Relaxed structures: InAlS2

In InAlS2, one S atom in 16 (2-fold site) was replaced by N, Cl or I. All runs used one cell of 32 atoms, in which the atoms and the lattice relaxed.

InAlS2 (C2/m), relaxed in HSE06:
{"group": "C2/m", "cell": {"a": 10.747, "b": 5.78, "c": 6.666, "beta": 93.28}, "sites": [["Al", "4g", 0, 0.2524, 0], ["In", "4i", 0.2326, 0, 0.557], ["S", "4i", 0.0144, 0, 0.7444], ["S", "4i", 0.1589, 0.5, 0.0503]]}

InAlS2 (C2/m), relaxed in HISS:
{"group": "C2/m", "cell": {"a": 10.643, "b": 5.741, "c": 6.626, "beta": 93.07}, "sites": [["Al", "4g", 0, 0.2525, 0], ["In", "4i", 0.2324, 0, 0.5558], ["S", "4i", 0.0149, 0, 0.7444], ["S", "4i", 0.1594, 0.5, 0.0515]]}

N substituting for S (2-fold site) in InAlS2 (C2/m), 1 in 16, relaxed in r2SCAN:
32
Lattice="-0.3804 5.7238 6.6746 -0.3804 -5.7238 6.6746 10.7337 0 0.0013" pbc="T T T"
S 7.023 0 0.385
S 10.478 0 1.732
In 8.078 0 2.899
In 7.629 -2.897 3.806
In 7.629 2.897 3.806
In 2.586 0 4.269
S 5.218 -2.944 4.931
S 5.218 2.944 4.931
S -0.044 0 4.999
N 3.723 0 6.023
S 8.644 -2.866 6.366
S 8.644 2.866 6.366
Al 4.843 -1.327 6.498
Al 4.843 1.327 6.498
Al -0.382 -4.286 6.693
Al 4.954 -4.28 6.726
Al 10.341 -1.436 6.691
Al 10.341 1.436 6.691
Al -0.382 4.286 6.693
Al 4.954 4.28 6.726
S 6.668 0 6.905
S 1.31 -2.849 7.016
S 1.31 2.849 7.016
S 4.674 -2.72 8.311
S 4.674 2.72 8.311
S 10.064 0 8.408
In 7.569 0 9.369
In 2.337 -2.939 9.617
In 2.337 2.939 9.617
In 1.921 0 10.524
S -0.516 0 11.657
S 2.878 0 13.128

N substituting for S (2-fold site) in InAlS2 (C2/m), 1 in 16, relaxed in PBEsol:
32
Lattice="-0.3988 5.7101 6.6144 -0.3988 -5.7101 6.6144 10.4649 0 -0.0437" pbc="T T T"
S 6.914 0 0.323
S 10.296 0 1.702
In 7.902 0 2.877
In 7.405 -2.889 3.7
In 7.405 2.889 3.7
In 2.455 0 4.198
S 5.008 -2.952 4.841
S 5.008 2.952 4.841
S -0.153 0 4.909
N 3.557 0 5.972
S 8.333 -2.868 6.318
S 8.333 2.868 6.318
Al 4.698 -1.329 6.418
Al 4.698 1.329 6.418
Al -0.397 -4.275 6.629
Al 10.04 -1.437 6.582
Al 10.04 1.437 6.582
Al -0.397 4.275 6.629
Al 4.808 -4.274 6.661
Al 4.808 4.274 6.661
S 6.536 0 6.776
S 1.313 -2.832 6.88
S 1.313 2.832 6.88
S 4.589 -2.705 8.257
S 9.854 0 8.317
S 4.589 2.705 8.257
In 7.37 0 9.276
In 2.235 -2.932 9.525
In 2.235 2.932 9.525
In 1.814 0 10.416
S -0.625 0 11.512
S 2.69 0 13.06

N substituting for S (2-fold site) in InAlS2 (C2/m), 1 in 16, relaxed in HSE06:
32
Lattice="-0.3907 5.7311 6.6881 -0.3907 -5.7311 6.6881 10.8662 0 -0.0077" pbc="T T T"
S 7.08 0 0.394
S 10.569 0 1.72
In 8.166 0 2.879
In 7.72 -2.904 3.828
In 7.72 2.904 3.828
In 2.63 0 4.289
S 5.303 -2.949 4.941
S 5.303 2.949 4.941
S -0.012 0 5.027
N 3.799 0 6.008
S 8.771 -2.866 6.354
S 8.771 2.866 6.354
Al 4.905 -1.328 6.499
Al 4.905 1.328 6.499
Al 5.008 -4.282 6.732
Al 10.467 -4.294 6.702
Al 10.466 -1.437 6.7
Al 10.466 1.437 6.7
Al 5.008 4.282 6.732
Al 10.467 4.294 6.702
S 6.728 0 6.919
S 1.287 -2.861 7.06
S 1.287 2.861 7.06
S 4.697 -2.72 8.305
S 4.697 2.72 8.305
S 10.153 0 8.409
In 7.651 0 9.356
In 2.359 -2.946 9.627
In 2.359 2.946 9.627
In 1.942 0 10.558
S -0.509 0 11.695
S 2.929 0 13.133

N substituting for S (2-fold site) in InAlS2 (C2/m), 1 in 16, relaxed in HISS:
32
Lattice="-0.3843 5.6954 6.6403 -0.3843 -5.6954 6.6403 10.7793 0 -0.0024" pbc="T T T"
S 7.026 0 0.412
S 10.474 0 1.717
In 8.1 0 2.877
In 7.659 -2.885 3.793
In 7.659 2.885 3.793
In 2.606 0 4.239
S 5.275 -2.932 4.908
S 5.275 2.932 4.908
S 0.002 0 4.99
N 3.774 0 5.942
S 8.702 -2.847 6.299
S 8.702 2.847 6.299
Al 4.864 -1.318 6.45
Al 4.864 1.318 6.45
Al 4.973 -4.255 6.689
Al 10.385 -4.267 6.662
Al 10.387 -1.428 6.656
Al 10.387 1.428 6.656
Al 4.973 4.255 6.689
Al 10.385 4.267 6.662
S 6.676 0 6.891
S 1.282 -2.844 7.023
S 1.282 2.844 7.023
S 4.653 -2.701 8.249
S 4.653 2.701 8.249
S 10.07 0 8.355
In 7.6 0 9.308
In 2.349 -2.921 9.568
In 2.349 2.921 9.568
In 1.925 0 10.476
S -0.492 0 11.612
S 2.911 0 13.028

Cl substituting for S (2-fold site) in InAlS2 (C2/m), 1 in 16, relaxed in r2SCAN:
32
Lattice="-0.2641 5.8811 6.7069 -0.2641 -5.8811 6.7069 10.5037 0 0.1751" pbc="T T T"
S 6.909 0 0.401
S 10.312 0 1.834
In 2.095 0 3.232
In 7.875 0 3.217
In 7.591 -2.937 3.868
In 7.591 2.937 3.868
S -0.084 0 4.989
S 5.131 -2.905 5.133
S 5.131 2.905 5.133
S 8.543 -2.943 6.597
S 8.543 2.943 6.597
Al -0.259 -4.369 6.672
Cl 3.439 0 6.674
Al -0.259 4.369 6.672
Al 4.963 -4.431 6.815
Al 4.963 4.431 6.815
S 1.426 -2.917 6.947
Al 5.162 -1.52 6.875
Al 10.222 -1.478 6.858
Al 5.162 1.52 6.875
Al 10.222 1.478 6.858
S 1.426 2.917 6.947
S 6.742 0 7.096
S 4.808 -2.951 8.541
S 4.808 2.951 8.541
S 10.085 0 8.565
In 2.296 -2.913 9.689
In 2.296 2.913 9.689
In 7.756 0 10.037
In 2.071 0 10.463
S -0.364 0 11.697
S 3.007 0 13.23

Cl substituting for S (2-fold site) in InAlS2 (C2/m), 1 in 16, relaxed in PBEsol:
32
Lattice="-0.2688 5.8732 6.6184 -0.2688 -5.8732 6.6184 10.2192 0 0.1542" pbc="T T T"
S 6.78 0 0.332
S 10.045 0 1.826
In 2.126 0 3.124
In 7.693 0 3.295
In 7.351 -2.943 3.75
In 7.351 2.943 3.75
S -0.115 0 4.89
S 4.904 -2.927 5.009
S 4.904 2.927 5.009
S 8.217 -2.931 6.543
S 8.217 2.931 6.543
Cl 3.314 0 6.609
Al 4.814 -4.431 6.726
Al 9.931 -4.359 6.75
Al 5.044 -1.521 6.736
Al 5.044 1.521 6.736
Al 4.814 4.431 6.726
Al 9.931 4.359 6.75
S 1.418 -2.917 6.816
Al 9.92 -1.477 6.75
Al 9.92 1.477 6.75
S 1.418 2.917 6.816
S 6.641 0 6.874
S 4.734 -2.926 8.441
S 4.734 2.926 8.441
S 9.849 0 8.47
In 2.24 -2.907 9.608
In 2.24 2.907 9.608
In 7.506 0 9.896
In 1.976 0 10.313
S -0.441 0 11.523
S 2.822 0 13.155

Cl substituting for S (2-fold site) in InAlS2 (C2/m), 1 in 16, relaxed in HSE06:
32
Lattice="-0.2812 5.8831 6.7286 -0.2812 -5.8831 6.7286 10.7102 0 0.1569" pbc="T T T"
S 7.002 0 0.431
S 10.484 0 1.809
In 2.075 0 3.225
In 8.009 0 3.185
In 7.739 -2.94 3.899
In 7.739 2.94 3.899
S -0.083 0 5.011
S 5.27 -2.905 5.161
S 5.27 2.905 5.161
S 8.737 -2.946 6.582
S 8.737 2.946 6.582
Al -0.275 -4.375 6.69
Cl 3.551 0 6.656
Al -0.275 4.375 6.69
Al 5.046 -4.43 6.832
Al 5.046 4.43 6.832
Al 5.262 -1.522 6.903
Al 10.411 -1.477 6.858
Al 5.262 1.522 6.903
Al 10.411 1.477 6.858
S 1.405 -2.92 6.981
S 1.405 2.92 6.981
S 6.838 0 7.16
S 4.851 -2.953 8.554
S 10.245 0 8.561
S 4.851 2.953 8.554
In 2.32 -2.914 9.679
In 2.32 2.914 9.679
In 7.91 0 10.033
In 2.083 0 10.508
S -0.364 0 11.74
S 3.082 0 13.23

Cl substituting for S (2-fold site) in InAlS2 (C2/m), 1 in 16, relaxed in HISS:
32
Lattice="-0.2676 5.8522 6.6783 -0.2676 -5.8522 6.6783 10.5429 0 0.1704" pbc="T T T"
S 6.91 0 0.431
S 10.331 0 1.819
In 2.069 0 3.214
In 7.902 0 3.189
In 7.618 -2.924 3.856
In 7.618 2.924 3.856
S -0.067 0 4.977
S 5.184 -2.89 5.118
S 5.184 2.89 5.118
S 8.593 -2.929 6.54
S 8.593 2.929 6.54
Al -0.263 -4.35 6.644
Cl 3.484 0 6.615
Al -0.263 4.35 6.644
Al 4.976 -4.408 6.782
Al 5.188 -1.512 6.849
Al 10.256 -1.471 6.827
Al 5.188 1.512 6.849
Al 10.256 1.471 6.827
Al 4.976 4.408 6.782
S 1.405 -2.904 6.944
S 1.405 2.904 6.944
S 6.754 0 7.1
S 4.795 -2.938 8.494
S 10.092 0 8.519
S 4.795 2.938 8.494
In 2.307 -2.901 9.641
In 2.307 2.901 9.641
In 7.789 0 9.984
In 2.057 0 10.412
S -0.35 0 11.653
S 3.036 0 13.132

I substituting for S (2-fold site) in InAlS2 (C2/m), 1 in 16, relaxed in r2SCAN:
32
Lattice="-0.2505 5.9139 6.71 -0.2505 -5.9139 6.71 10.6936 0 0.2064" pbc="T T T"
S 7.048 0 0.442
S 10.444 0 1.866
In 2.093 0 3.2
In 8.025 0 3.266
In 7.767 -2.959 3.894
In 7.767 2.959 3.894
S -0.119 0 4.988
S 5.336 -2.963 5.16
S 5.336 2.963 5.16
S 8.713 -2.956 6.619
I 3.271 0 6.614
S 8.713 2.956 6.619
Al 5.114 -4.477 6.837
Al 5.114 4.477 6.837
Al 10.397 -4.405 6.885
Al 5.374 -1.587 6.913
Al 10.392 -1.49 6.89
Al 10.392 1.49 6.89
Al 5.374 1.587 6.913
Al 10.397 4.405 6.885
S 1.391 -2.962 6.964
S 1.391 2.962 6.964
S 6.894 0 7.162
S 4.937 -3.013 8.57
S 10.279 0 8.59
S 4.937 3.013 8.57
In 2.372 -2.934 9.657
In 2.372 2.934 9.657
In 7.968 0 10.08
In 2.153 0 10.499
S -0.331 0 11.711
S 3.158 0 13.236

I substituting for S (2-fold site) in InAlS2 (C2/m), 1 in 16, relaxed in PBEsol:
32
Lattice="-0.2614 5.9095 6.6133 -0.2614 -5.9095 6.6133 10.3327 0 0.1725" pbc="T T T"
S 6.885 0 0.285
S 10.119 0 1.864
In 2.151 0 3.084
In 7.816 0 3.406
In 7.442 -2.965 3.731
In 7.442 2.965 3.731
S -0.147 0 4.903
S 5.018 -2.976 4.995
S 5.018 2.976 4.995
S 8.295 -2.94 6.574
I 3.108 0 6.589
S 8.295 2.94 6.574
Al 4.919 -4.483 6.703
Al 5.224 -1.591 6.738
Al 5.224 1.591 6.738
Al 4.919 4.483 6.703
Al 9.986 -4.396 6.785
S 1.37 -2.966 6.825
Al 10.003 -1.491 6.783
Al 10.003 1.491 6.783
S 1.37 2.966 6.825
Al 9.986 4.396 6.785
S 6.762 0 6.868
S 4.849 -2.998 8.437
S 4.849 2.998 8.437
S 9.965 0 8.495
In 2.321 -2.929 9.576
In 2.321 2.929 9.576
In 7.633 0 9.953
In 2.004 0 10.301
S -0.441 0 11.536
S 2.914 0 13.151

I substituting for S (2-fold site) in InAlS2 (C2/m), 1 in 16, relaxed in HSE06:
32
Lattice="-0.261 5.9148 6.7292 -0.261 -5.9148 6.7292 10.8849 0 0.1973" pbc="T T T"
S 7.139 0 0.471
S 10.611 0 1.848
In 2.077 0 3.204
In 8.145 0 3.216
In 7.917 -2.957 3.94
In 7.917 2.957 3.94
S -0.1 0 5.008
S 5.473 -2.951 5.195
S 5.473 2.951 5.195
S 8.908 -2.956 6.613
I 3.343 0 6.604
S 8.908 2.956 6.613
Al 5.2 -4.473 6.854
Al 10.589 -4.408 6.889
Al 10.584 -1.487 6.896
Al 10.584 1.487 6.896
Al 10.589 4.408 6.889
Al 5.2 4.473 6.854
S 1.388 -2.96 6.99
Al 5.443 -1.584 6.952
Al 5.443 1.584 6.952
S 1.388 2.96 6.99
S 6.96 0 7.241
S 4.976 -3.021 8.588
S 10.436 0 8.592
S 4.976 3.021 8.588
In 2.397 -2.937 9.645
In 2.397 2.937 9.645
In 8.117 0 10.09
In 2.17 0 10.521
S -0.317 0 11.747
S 3.25 0 13.223

I substituting for S (2-fold site) in InAlS2 (C2/m), 1 in 16, relaxed in HISS:
32
Lattice="-0.2526 5.8828 6.6777 -0.2526 -5.8828 6.6777 10.7237 0 0.2031" pbc="T T T"
S 7.044 0 0.465
S 10.463 0 1.851
In 2.073 0 3.195
In 8.044 0 3.217
In 7.79 -2.941 3.885
In 7.79 2.941 3.885
S -0.093 0 4.973
S 5.383 -2.937 5.144
S 5.383 2.937 5.144
S 8.762 -2.941 6.562
I 3.29 0 6.561
S 8.762 2.941 6.562
Al 5.122 -4.451 6.797
Al 10.433 -4.383 6.849
Al 10.433 4.383 6.849
Al 5.122 4.451 6.797
Al 5.381 -1.575 6.891
Al 10.425 -1.481 6.856
Al 10.425 1.481 6.856
Al 5.381 1.575 6.891
S 1.38 -2.943 6.955
S 1.38 2.943 6.955
S 6.888 0 7.169
S 4.916 -3.002 8.521
S 10.282 0 8.543
S 4.916 3.002 8.521
In 2.378 -2.923 9.606
In 2.378 2.923 9.606
In 7.997 0 10.031
In 2.137 0 10.423
S -0.31 0 11.659
S 3.189 0 13.122
